Relaxed structures: Ga3PAsSb

In Ga3PAsSb, one P atom in 8 (site 1 of 2) was replaced by Ge or Se. All runs used one cell of 48 atoms, in which the atoms and the lattice relaxed.

Ga3PAsSb (P3m1), relaxed in r2SCAN (our DFT code):
{"group": "P3m1", "cell": {"a": 4.07, "c": 19.953}, "sites": [["As", "1a", 0, 0, 0.3812], ["As", "1c", "2/3", "1/3", 0.0356], ["Ga", "1a", 0, 0, 0.5044], ["Ga", "1a", 0, 0, 0.9957], ["Ga", "1b", "1/3", "2/3", 0.3412], ["Ga", "1b", "1/3", "2/3", 0.8414], ["Ga", "1c", "2/3", "1/3", 0.1579], ["Ga", "1c", "2/3", "1/3", 0.6579], ["P", "1a", 0, 0, 0.8771], ["P", "1c", "2/3", "1/3", 0.5399], ["Sb", "1b", "1/3", "2/3", 0.2088], ["Sb", "1b", "1/3", "2/3", 0.7089]]}

Ga3PAsSb (P3m1), relaxed in PBEsol (our DFT code):
{"group": "P3m1", "cell": {"a": 4.061, "c": 19.91}, "sites": [["As", "1a", 0, 0, 0.3814], ["As", "1c", "2/3", "1/3", 0.0351], ["Ga", "1a", 0, 0, 0.505], ["Ga", "1a", 0, 0, 0.9953], ["Ga", "1b", "1/3", "2/3", 0.3417], ["Ga", "1b", "1/3", "2/3", 0.8419], ["Ga", "1c", "2/3", "1/3", 0.1574], ["Ga", "1c", "2/3", "1/3", 0.6575], ["P", "1a", 0, 0, 0.8767], ["P", "1c", "2/3", "1/3", 0.5397], ["Sb", "1b", "1/3", "2/3", 0.2091], ["Sb", "1b", "1/3", "2/3", 0.7092]]}

Ga3PAsSb (P3m1), relaxed in N12 (VASP):
{"group": "P3m1", "cell": {"a": 4.05, "c": 19.893}, "sites": [["As", "1a", 0, 0, 0.3817], ["As", "1c", "2/3", "1/3", 0.0352], ["Ga", "1a", 0, 0, 0.5049], ["Ga", "1a", 0, 0, 0.9952], ["Ga", "1b", "1/3", "2/3", 0.3418], ["Ga", "1b", "1/3", "2/3", 0.8417], ["Ga", "1c", "2/3", "1/3", 0.1573], ["Ga", "1c", "2/3", "1/3", 0.6573], ["P", "1a", 0, 0, 0.8769], ["P", "1c", "2/3", "1/3", 0.5398], ["Sb", "1b", "1/3", "2/3", 0.2091], ["Sb", "1b", "1/3", "2/3", 0.709]]}

Ga3PAsSb (P3m1), relaxed in r2SCAN+SOC (our DFT code):
{"group": "P3m1", "cell": {"a": 4.071, "c": 19.967}, "sites": [["As", "1a", 0, 0, 0.6187], ["As", "1b", "1/3", "2/3", 0.9646], ["Ga", "1a", 0, 0, 0.0046], ["Ga", "1a", 0, 0, 0.4954], ["Ga", "1b", "1/3", "2/3", 0.3423], ["Ga", "1b", "1/3", "2/3", 0.8424], ["Ga", "1c", "2/3", "1/3", 0.1583], ["Ga", "1c", "2/3", "1/3", 0.6585], ["P", "1a", 0, 0, 0.123], ["P", "1b", "1/3", "2/3", 0.4601], ["Sb", "1c", "2/3", "1/3", 0.291], ["Sb", "1c", "2/3", "1/3", 0.7911]]}

Ga3PAsSb (P3m1), relaxed in HSE06 (our DFT code):
{"group": "P3m1", "cell": {"a": 4.075, "c": 20.012}, "sites": [["As", "1a", 0, 0, 0.3811], ["As", "1b", "1/3", "2/3", 0.0357], ["Ga", "1a", 0, 0, 0.5044], ["Ga", "1a", 0, 0, 0.9958], ["Ga", "1b", "1/3", "2/3", 0.1582], ["Ga", "1b", "1/3", "2/3", 0.658], ["Ga", "1c", "2/3", "1/3", 0.341], ["Ga", "1c", "2/3", "1/3", 0.8411], ["P", "1a", 0, 0, 0.8771], ["P", "1b", "1/3", "2/3", 0.54], ["Sb", "1c", "2/3", "1/3", 0.2088], ["Sb", "1c", "2/3", "1/3", 0.7088]]}

Ge substituting for P (site 1 of 2) in Ga3PAsSb (P3m1), 1 in 8, relaxed in r2SCAN (our DFT code):
{"group": "P3m1", "cell": {"a": 8.121, "c": 20.092}, "sites": [["As", "1a", 0, 0, 0.6187], ["As", "1b", "1/3", "2/3", 0.9652], ["As", "3d", 0.334, 0.167, 0.9634], ["As", "3d", 0.5, 0.0001, 0.6186], ["Ga", "1a", 0, 0, 0.0041], ["Ga", "1a", 0, 0, 0.4958], ["Ga", "1b", "1/3", "2/3", 0.3464], ["Ga", "1b", "1/3", "2/3", 0.8442], ["Ga", "1c", "2/3", "1/3", 0.157], ["Ga", "1c", "2/3", "1/3", 0.6577], ["Ga", "3d", 0.1664, 0.3329, 0.1565], ["Ga", "3d", 0.1667, 0.3335, 0.6587], ["Ga", "3d", 0.3314, 0.1657, 0.3426], ["Ga", "3d", 0.3359, 0.168, 0.8431], ["Ga", "3d", 0.5003, 0.0007, 0.4961], ["Ga", "3d", 0.5007, 0.0014, 0.0052], ["Ge", "1a", 0, 0, 0.1235], ["P", "1b", "1/3", "2/3", 0.4626], ["P", "3d", 0.002, 0.501, 0.1233], ["P", "3d", 0.3334, 0.1667, 0.4601], ["Sb", "1c", "2/3", "1/3", 0.2903], ["Sb", "1c", "2/3", "1/3", 0.7887], ["Sb", "3d", 0.1666, 0.3333, 0.7907], ["Sb", "3d", 0.1689, 0.3379, 0.2902]]}

Ge substituting for P (site 1 of 2) in Ga3PAsSb (P3m1), 1 in 8, relaxed in PBEsol (our DFT code):
{"group": "P3m1", "cell": {"a": 8.099, "c": 20.036}, "sites": [["As", "1a", 0, 0, 0.6186], ["As", "1b", "1/3", "2/3", 0.9655], ["As", "3d", 0.3338, 0.1669, 0.9637], ["As", "3d", 0.5, 0.0001, 0.6185], ["Ga", "1a", 0, 0, 0.0042], ["Ga", "1a", 0, 0, 0.4955], ["Ga", "1b", "1/3", "2/3", 0.3468], ["Ga", "1b", "1/3", "2/3", 0.8443], ["Ga", "1c", "2/3", "1/3", 0.1571], ["Ga", "1c", "2/3", "1/3", 0.6575], ["Ga", "3d", 0.1667, 0.3335, 0.6586], ["Ga", "3d", 0.1668, 0.3336, 0.1565], ["Ga", "3d", 0.3311, 0.1655, 0.3425], ["Ga", "3d", 0.3362, 0.1681, 0.8432], ["Ga", "3d", 0.5004, 0.0009, 0.4959], ["Ga", "3d", 0.5007, 0.0014, 0.0054], ["Ge", "1a", 0, 0, 0.124], ["P", "1b", "1/3", "2/3", 0.463], ["P", "3d", 0.0019, 0.501, 0.1236], ["P", "3d", 0.3333, 0.1667, 0.4601], ["Sb", "1c", "2/3", "1/3", 0.2901], ["Sb", "1c", "2/3", "1/3", 0.7883], ["Sb", "3d", 0.1666, 0.3333, 0.7905], ["Sb", "3d", 0.1692, 0.3385, 0.2899]]}

Ge substituting for P (site 1 of 2) in Ga3PAsSb (P3m1), 1 in 8, relaxed in N12 (VASP):
{"group": "P3m1", "cell": {"a": 8.081, "c": 20.022}, "sites": [["As", "1a", 0, 0, 0.6185], ["As", "1b", "1/3", "2/3", 0.9652], ["As", "3d", 0.0006, 0.5003, 0.6183], ["As", "3d", 0.3341, 0.167, 0.9638], ["Ga", "1a", 0, 0, 0.0041], ["Ga", "1a", 0, 0, 0.4957], ["Ga", "1b", "1/3", "2/3", 0.3457], ["Ga", "1b", "1/3", "2/3", 0.844], ["Ga", "1c", "2/3", "1/3", 0.1568], ["Ga", "1c", "2/3", "1/3", 0.6567], ["Ga", "3d", 0.0002, 0.5001, 0.4958], ["Ga", "3d", 0.1666, 0.3333, 0.6588], ["Ga", "3d", 0.1673, 0.3345, 0.1562], ["Ga", "3d", 0.3315, 0.1657, 0.3435], ["Ga", "3d", 0.3369, 0.1684, 0.8435], ["Ga", "3d", 0.5006, 0.0012, 0.0053], ["Ge", "1a", 0, 0, 0.1238], ["P", "1b", "1/3", "2/3", 0.4619], ["P", "3d", 0.0018, 0.5009, 0.1232], ["P", "3d", 0.3334, 0.1667, 0.4606], ["Sb", "1c", "2/3", "1/3", 0.2904], ["Sb", "1c", "2/3", "1/3", 0.7879], ["Sb", "3d", 0.1664, 0.3327, 0.7908], ["Sb", "3d", 0.1686, 0.3372, 0.29]]}

Ge substituting for P (site 1 of 2) in Ga3PAsSb (P3m1), 1 in 8, relaxed in r2SCAN+SOC (our DFT code):
{"group": "P3m1", "cell": {"a": 8.122, "c": 20.083}, "sites": [["As", "1a", 0, 0, 0.6188], ["As", "1b", "1/3", "2/3", 0.9652], ["As", "3d", 0.334, 0.167, 0.9634], ["As", "3d", 0.5, 0, 0.6187], ["Ga", "1a", 0, 0, 0.004], ["Ga", "1a", 0, 0, 0.4959], ["Ga", "1b", "1/3", "2/3", 0.3463], ["Ga", "1b", "1/3", "2/3", 0.8441], ["Ga", "1c", "2/3", "1/3", 0.157], ["Ga", "1c", "2/3", "1/3", 0.6578], ["Ga", "3d", 0.1664, 0.3329, 0.1565], ["Ga", "3d", 0.1667, 0.3335, 0.6587], ["Ga", "3d", 0.3315, 0.1658, 0.3426], ["Ga", "3d", 0.3359, 0.1679, 0.843], ["Ga", "3d", 0.5003, 0.0006, 0.4962], ["Ga", "3d", 0.5007, 0.0013, 0.0052], ["Ge", "1a", 0, 0, 0.1235], ["P", "1b", "1/3", "2/3", 0.4625], ["P", "3d", 0.002, 0.501, 0.1233], ["P", "3d", 0.3334, 0.1667, 0.4601], ["Sb", "1c", "2/3", "1/3", 0.2903], ["Sb", "1c", "2/3", "1/3", 0.7887], ["Sb", "3d", 0.1667, 0.3333, 0.7908], ["Sb", "3d", 0.1688, 0.3377, 0.2903]]}

Ge substituting for P (site 1 of 2) in Ga3PAsSb (P3m1), 1 in 8, relaxed in HSE06 (our DFT code):
{"group": "P3m1", "cell": {"a": 8.134, "c": 20.163}, "sites": [["As", "1a", 0, 0, 0.619], ["As", "1b", "1/3", "2/3", 0.9648], ["As", "3d", 0.3341, 0.1671, 0.963], ["As", "3d", 0.5, 0, 0.619], ["Ga", "1a", 0, 0, 0.0036], ["Ga", "1a", 0, 0, 0.4963], ["Ga", "1b", "1/3", "2/3", 0.3468], ["Ga", "1b", "1/3", "2/3", 0.8437], ["Ga", "1c", "2/3", "1/3", 0.1567], ["Ga", "1c", "2/3", "1/3", 0.6582], ["Ga", "3d", 0.1667, 0.3334, 0.6592], ["Ga", "3d", 0.1667, 0.3334, 0.1564], ["Ga", "3d", 0.3315, 0.1658, 0.343], ["Ga", "3d", 0.3358, 0.1679, 0.8426], ["Ga", "3d", 0.5004, 0.0008, 0.4966], ["Ga", "3d", 0.5007, 0.0013, 0.0049], ["Ge", "1a", 0, 0, 0.1231], ["P", "1b", "1/3", "2/3", 0.4628], ["P", "3d", 0.0019, 0.5009, 0.1231], ["P", "3d", 0.3334, 0.1667, 0.4603], ["Sb", "1c", "2/3", "1/3", 0.29], ["Sb", "1c", "2/3", "1/3", 0.7888], ["Sb", "3d", 0.1667, 0.3334, 0.7908], ["Sb", "3d", 0.169, 0.338, 0.29]]}

Se substituting for P (site 1 of 2) in Ga3PAsSb (P3m1), 1 in 8, relaxed in r2SCAN (our DFT code):
{"group": "P3m1", "cell": {"a": 8.202, "c": 19.918}, "sites": [["As", "1a", 0, 0, 0.6188], ["As", "1b", "1/3", "2/3", 0.9632], ["As", "3d", 0.3356, 0.1678, 0.9642], ["As", "3d", 0.5001, 0.0002, 0.6193], ["Ga", "1a", 0, 0, 0.495], ["Ga", "1a", 0, 0, 0.9972], ["Ga", "1b", "1/3", "2/3", 0.3444], ["Ga", "1b", "1/3", "2/3", 0.8402], ["Ga", "1c", "2/3", "1/3", 0.1589], ["Ga", "1c", "2/3", "1/3", 0.6579], ["Ga", "3d", 0.0026, 0.5013, 0.0029], ["Ga", "3d", 0.1665, 0.333, 0.6576], ["Ga", "3d", 0.1788, 0.3575, 0.1616], ["Ga", "3d", 0.3334, 0.1667, 0.8408], ["Ga", "3d", 0.3352, 0.1676, 0.3428], ["Ga", "3d", 0.5002, 0.0004, 0.4955], ["P", "1b", "1/3", "2/3", 0.462], ["P", "3d", 0.3334, 0.1667, 0.4608], ["P", "3d", 0.5001, 0.0003, 0.1222], ["Sb", "1c", "2/3", "1/3", 0.2914], ["Sb", "1c", "2/3", "1/3", 0.791], ["Sb", "3d", 0.1665, 0.3329, 0.7909], ["Sb", "3d", 0.1669, 0.3338, 0.2933], ["Se", "1a", 0, 0, 0.1244]]}

Se substituting for P (site 1 of 2) in Ga3PAsSb (P3m1), 1 in 8, relaxed in PBEsol (our DFT code):
{"group": "P3m1", "cell": {"a": 8.18, "c": 19.862}, "sites": [["As", "1a", 0, 0, 0.6187], ["As", "1b", "1/3", "2/3", 0.9633], ["As", "3d", 0.3358, 0.1679, 0.9643], ["As", "3d", 0.5001, 0.0002, 0.6192], ["Ga", "1a", 0, 0, 0.4947], ["Ga", "1a", 0, 0, 0.9975], ["Ga", "1b", "1/3", "2/3", 0.3444], ["Ga", "1b", "1/3", "2/3", 0.8401], ["Ga", "1c", "2/3", "1/3", 0.1588], ["Ga", "1c", "2/3", "1/3", 0.6578], ["Ga", "3d", 0.0026, 0.5013, 0.0029], ["Ga", "3d", 0.1665, 0.333, 0.6575], ["Ga", "3d", 0.1786, 0.3571, 0.1616], ["Ga", "3d", 0.3333, 0.1667, 0.8409], ["Ga", "3d", 0.3353, 0.1677, 0.3429], ["Ga", "3d", 0.5002, 0.0005, 0.4953], ["P", "1b", "1/3", "2/3", 0.4622], ["P", "3d", 0.3335, 0.1667, 0.461], ["P", "3d", 0.5004, 0.0007, 0.1223], ["Sb", "1c", "2/3", "1/3", 0.2912], ["Sb", "1c", "2/3", "1/3", 0.7909], ["Sb", "3d", 0.1664, 0.3329, 0.7907], ["Sb", "3d", 0.1669, 0.3337, 0.2933], ["Se", "1a", 0, 0, 0.1248]]}

Se substituting for P (site 1 of 2) in Ga3PAsSb (P3m1), 1 in 8, relaxed in N12 (VASP):
{"group": "P3m1", "cell": {"a": 8.162, "c": 19.853}, "sites": [["As", "1a", 0, 0, 0.6185], ["As", "1b", "1/3", "2/3", 0.9632], ["As", "3d", 0.3361, 0.1681, 0.9641], ["As", "3d", 0.5, 0, 0.6187], ["Ga", "1a", 0, 0, 0.4949], ["Ga", "1a", 0, 0, 0.9974], ["Ga", "1b", "1/3", "2/3", 0.3443], ["Ga", "1b", "1/3", "2/3", 0.8398], ["Ga", "1c", "2/3", "1/3", 0.1594], ["Ga", "1c", "2/3", "1/3", 0.6569], ["Ga", "3d", 0.0028, 0.5014, 0.0037], ["Ga", "3d", 0.1665, 0.3331, 0.657], ["Ga", "3d", 0.1789, 0.3577, 0.1618], ["Ga", "3d", 0.3338, 0.1669, 0.8406], ["Ga", "3d", 0.3352, 0.1676, 0.3437], ["Ga", "3d", 0.5, 0.0001, 0.4951], ["P", "1b", "1/3", "2/3", 0.4617], ["P", "3d", 0.3334, 0.1667, 0.4611], ["P", "3d", 0.5002, 0.0003, 0.1228], ["Sb", "1c", "2/3", "1/3", 0.2919], ["Sb", "1c", "2/3", "1/3", 0.7902], ["Sb", "3d", 0.1664, 0.3328, 0.7904], ["Sb", "3d", 0.1667, 0.3333, 0.2935], ["Se", "1a", 0, 0, 0.1245]]}

Se substituting for P (site 1 of 2) in Ga3PAsSb (P3m1), 1 in 8, relaxed in r2SCAN+SOC (our DFT code):
{"group": "P3m1", "cell": {"a": 8.201, "c": 19.919}, "sites": [["As", "1a", 0, 0, 0.6188], ["As", "1b", "1/3", "2/3", 0.9632], ["As", "3d", 0.3356, 0.1678, 0.9642], ["As", "3d", 0.5001, 0.0002, 0.6192], ["Ga", "1a", 0, 0, 0.495], ["Ga", "1a", 0, 0, 0.9972], ["Ga", "1b", "1/3", "2/3", 0.3444], ["Ga", "1b", "1/3", "2/3", 0.8402], ["Ga", "1c", "2/3", "1/3", 0.1589], ["Ga", "1c", "2/3", "1/3", 0.6578], ["Ga", "3d", 0.0026, 0.5013, 0.0029], ["Ga", "3d", 0.1665, 0.333, 0.6576], ["Ga", "3d", 0.1788, 0.3575, 0.1616], ["Ga", "3d", 0.3334, 0.1667, 0.8408], ["Ga", "3d", 0.3352, 0.1676, 0.3429], ["Ga", "3d", 0.5002, 0.0004, 0.4955], ["P", "1b", "1/3", "2/3", 0.462], ["P", "3d", 0.3334, 0.1667, 0.4608], ["P", "3d", 0.5001, 0.0003, 0.1222], ["Sb", "1c", "2/3", "1/3", 0.2914], ["Sb", "1c", "2/3", "1/3", 0.791], ["Sb", "3d", 0.1665, 0.333, 0.7909], ["Sb", "3d", 0.1669, 0.3338, 0.2933], ["Se", "1a", 0, 0, 0.1244]]}

Se substituting for P (site 1 of 2) in Ga3PAsSb (P3m1), 1 in 8, relaxed in HSE06 (our DFT code):
{"group": "P3m1", "cell": {"a": 8.206, "c": 19.989}, "sites": [["As", "1a", 0, 0, 0.6189], ["As", "1b", "1/3", "2/3", 0.9634], ["As", "3d", 0.3355, 0.1678, 0.9642], ["As", "3d", 0.5002, 0.0005, 0.6193], ["Ga", "1a", 0, 0, 0.4951], ["Ga", "1a", 0, 0, 0.9979], ["Ga", "1b", "1/3", "2/3", 0.3444], ["Ga", "1b", "1/3", "2/3", 0.8404], ["Ga", "1c", "2/3", "1/3", 0.1594], ["Ga", "1c", "2/3", "1/3", 0.6585], ["Ga", "3d", 0.0024, 0.5012, 0.0036], ["Ga", "3d", 0.1666, 0.3332, 0.6581], ["Ga", "3d", 0.1775, 0.355, 0.1607], ["Ga", "3d", 0.3336, 0.1668, 0.8411], ["Ga", "3d", 0.3338, 0.1669, 0.3421], ["Ga", "3d", 0.5003, 0.0005, 0.4957], ["P", "1b", "1/3", "2/3", 0.4621], ["P", "3d", 0.0008, 0.5004, 0.1227], ["P", "3d", 0.3334, 0.1667, 0.4603], ["Sb", "1c", "2/3", "1/3", 0.2916], ["Sb", "1c", "2/3", "1/3", 0.7911], ["Sb", "3d", 0.1664, 0.3329, 0.791], ["Sb", "3d", 0.1676, 0.3351, 0.2924], ["Se", "1a", 0, 0, 0.1238]]}
